Relaxed structures: HfSSe

In HfSSe, one Se atom in 8 was replaced by Cl, As or Te. All runs used one cell of 24 atoms, in which the atoms and the lattice relaxed.

HfSSe (P-6m2), relaxed in r2SCAN+D3(BJ) (VASP):
{"group": "P-6m2", "cell": {"a": 3.579, "c": 12.732}, "sites": [["Hf", "1d", "1/3", "2/3", 0.5], ["Hf", "1e", "2/3", "1/3", 0], ["S", "2h", "1/3", "2/3", 0.1206], ["Se", "2i", "2/3", "1/3", 0.3683]]}

Cl substituting for Se in HfSSe (P-6m2), 1 in 8, relaxed in r2SCAN+D3(BJ) (VASP):
{"group": "P3m1", "cell": {"a": 7.126, "c": 12.66}, "sites": [["Cl", "1a", 0, 0, 0.372], ["Hf", "1a", 0, 0, 0.0011], ["Hf", "1b", "1/3", "2/3", 0.4988], ["Hf", "3d", 0.0001, 0.5001, 0.9994], ["Hf", "3d", 0.3405, 0.1703, 0.5015], ["S", "1b", "1/3", "2/3", 0.121], ["S", "1b", "1/3", "2/3", 0.8778], ["S", "3d", 0.3329, 0.1665, 0.8784], ["S", "3d", 0.3331, 0.1666, 0.1217], ["Se", "1a", 0, 0, 0.6272], ["Se", "3d", 0.5005, 0.0009, 0.3662], ["Se", "3d", 0.5007, 0.0015, 0.6334]]}

Cl substituting for Se in HfSSe (P-6m2), 1 in 8, relaxed in PBE+D3(BJ) (VASP):
{"group": "P3m1", "cell": {"a": 7.094, "c": 12.407}, "sites": [["Cl", "1a", 0, 0, 0.3692], ["Hf", "1a", 0, 0, 0.001], ["Hf", "1b", "1/3", "2/3", 0.4974], ["Hf", "3d", 0.0001, 0.5, 0.9992], ["Hf", "3d", 0.3397, 0.1699, 0.5021], ["S", "1b", "1/3", "2/3", 0.1241], ["S", "1b", "1/3", "2/3", 0.8741], ["S", "3d", 0.3327, 0.1663, 0.8748], ["S", "3d", 0.3332, 0.1666, 0.125], ["Se", "1a", 0, 0, 0.6325], ["Se", "3d", 0.5004, 0.0009, 0.6378], ["Se", "3d", 0.5009, 0.0018, 0.3618]]}

As substituting for Se in HfSSe (P-6m2), 1 in 8, relaxed in r2SCAN+D3(BJ) (VASP):
{"group": "P3m1", "cell": {"a": 7.239, "c": 12.54}, "sites": [["As", "1a", 0, 0, 0.4039], ["Hf", "1a", 0, 0, 0.9996], ["Hf", "1b", "1/3", "2/3", 0.5006], ["Hf", "3d", 0.0003, 0.5002, 0.9992], ["Hf", "3d", 0.3676, 0.1838, 0.4993], ["S", "1b", "1/3", "2/3", 0.121], ["S", "1b", "1/3", "2/3", 0.8778], ["S", "3d", 0.3317, 0.1658, 0.1212], ["S", "3d", 0.3326, 0.1663, 0.8776], ["Se", "1a", 0, 0, 0.6069], ["Se", "3d", 0.0024, 0.5012, 0.3631], ["Se", "3d", 0.0055, 0.5027, 0.6363]]}

As substituting for Se in HfSSe (P-6m2), 1 in 8, relaxed in PBE+D3(BJ) (VASP):
{"group": "P3m1", "cell": {"a": 7.21, "c": 12.215}, "sites": [["As", "1a", 0, 0, 0.3967], ["Hf", "1a", 0, 0, 0.9995], ["Hf", "1b", "1/3", "2/3", 0.5004], ["Hf", "3d", 0.0003, 0.5001, 0.9998], ["Hf", "3d", 0.3664, 0.1832, 0.4991], ["S", "1b", "1/3", "2/3", 0.1254], ["S", "1b", "1/3", "2/3", 0.8745], ["S", "3d", 0.3308, 0.1654, 0.1258], ["S", "3d", 0.3325, 0.1663, 0.8739], ["Se", "1a", 0, 0, 0.6104], ["Se", "3d", 0.0023, 0.5011, 0.3579], ["Se", "3d", 0.0049, 0.5025, 0.6412]]}

Te substituting for Se in HfSSe (P-6m2), 1 in 8, relaxed in r2SCAN+D3(BJ) (VASP):
{"group": "P3m1", "cell": {"a": 7.185, "c": 12.825}, "sites": [["Hf", "1a", 0, 0, 0.9869], ["Hf", "1b", "1/3", "2/3", 0.4975], ["Hf", "3d", 0.0001, 0.5001, 0.0018], ["Hf", "3d", 0.3367, 0.1684, 0.5065], ["S", "1b", "1/3", "2/3", 0.1211], ["S", "1b", "1/3", "2/3", 0.8817], ["S", "3d", 0.3312, 0.1656, 0.1164], ["S", "3d", 0.3368, 0.1684, 0.8775], ["Se", "1a", 0, 0, 0.6315], ["Se", "3d", 0.0029, 0.5015, 0.6342], ["Se", "3d", 0.5011, 0.0022, 0.3727], ["Te", "1a", 0, 0, 0.3538]]}

Te substituting for Se in HfSSe (P-6m2), 1 in 8, relaxed in PBE+D3(BJ) (VASP):
{"group": "P3m1", "cell": {"a": 7.148, "c": 12.459}, "sites": [["Hf", "1a", 0, 0, 0.9838], ["Hf", "1b", "1/3", "2/3", 0.4933], ["Hf", "3d", 0.0003, 0.5001, 0.0035], ["Hf", "3d", 0.3369, 0.1684, 0.5075], ["S", "1b", "1/3", "2/3", 0.1268], ["S", "1b", "1/3", "2/3", 0.8784], ["S", "3d", 0.3295, 0.1647, 0.121], ["S", "3d", 0.3388, 0.1694, 0.8735], ["Se", "1a", 0, 0, 0.6372], ["Se", "3d", 0.0041, 0.5021, 0.639], ["Se", "3d", 0.5019, 0.0037, 0.3664], ["Te", "1a", 0, 0, 0.3477]]}
